Computed properties of Mo3Rh (Pm-3n)

Mo3Rh was built from Mo3Ir (Pm-3n) by replacing Ir by Rh.

Our DFT code relaxed the cell in r2SCAN, with our DFT code's soft PAW datasets, plane waves to 500 eV, Gaussian smearing of 0.1 eV. A copy was also relaxed with the hybrid HSE06 (our DFT code), PBEsol (our DFT code) and the machine-learned potential PET-MAD-S 1.6.

Computing times, on virtual CPUs of a shared AMD EPYC server
Method | k-points | One run
r2SCAN (our DFT code) | 8×8×8 | 35 s on 1 CPU
r2SCAN (VASP) | 8×8×8 | not given
PBEsol (our DFT code) | 8×8×8 | 22 s on 1 CPU
rMS-RPBEl (VASP) | 8×8×8 | not given
r2SCAN+SOC (our DFT code) | 8×8×8 | 62 s on 2 CPUs
HSE06 (our DFT code) | 8×8×8 | 1.9 min on 8 CPUs
PET-MAD-S 1.6 | n/a | under 1 s on 1 CPU
PBEsol+DMFT (w2dynamics) | 10×10×10 | not given
One run is the wall time to compute the 8-atom cell from scratch, at fixed geometry with those k-points, plus any analysis of its bands, orbitals and charges, which differs between methods. DMFT's k-points and times are for primitive cells, which can have fewer atoms, and one run covers its bands and all the iterations of its loop.

HSE06 tends to make a metal's bands too wide and its moments too large, so a GGA is often nearer to measurement. The density of states is a broadened average over interpolated bands, and can be 20% or more from the value at the Fermi level itself.

The crystal is cubic (Pm-3n). Its primitive cell in POSCAR format:
Mo3Rh
1.0
4.9544 0 0
0 4.9544 0
0 0 4.9544
Mo Rh
6 2
Direct
0.25 0 0.5
0.75 0 0.5
0.5 0.75 0
0.5 0.25 0
0 0.5 0.75
0 0.5 0.25
0 0 0
0.5 0.5 0.5

Property | r2SCAN | HSE06 | PBEsol | PET-MAD-S 1.6
Formation energy (eV/atom) | 0.013 | 0.048 | −0.012 | −0.026
Volume per atom (Å³) | 15.20 | 14.95 | 14.94 | 15.20
Bulk modulus (GPa) | n/a | n/a | 285 | 206
Density of states within 0.4 eV of E_F (states/eV per atom) | 1.14 | 0.98 | 1.16 | n/a
Shear modulus (GPa) | n/a | n/a | 107 | 96
Debye temperature from elasticity (K) | n/a | n/a | 426 | 403

It has no band gap in r2SCAN, and the states at the Fermi level are mainly Mo d and Rh d. It has none in HSE06 either. Dynamical mean-field theory (PBEsol+DMFT in w2dynamics; U = 3.2 eV and J = 0.53 eV on Mo d; U = 4.5 eV and J = 0.67 eV on Rh d) describes the paramagnet at 600 K. Such results depend on U and J. The paramagnet is a Fermi liquid. It has a mass enhancement of 1.2 and no large unscreened d moment.

At 0 K, PBEsol finds no imaginary vibration at the zone centre.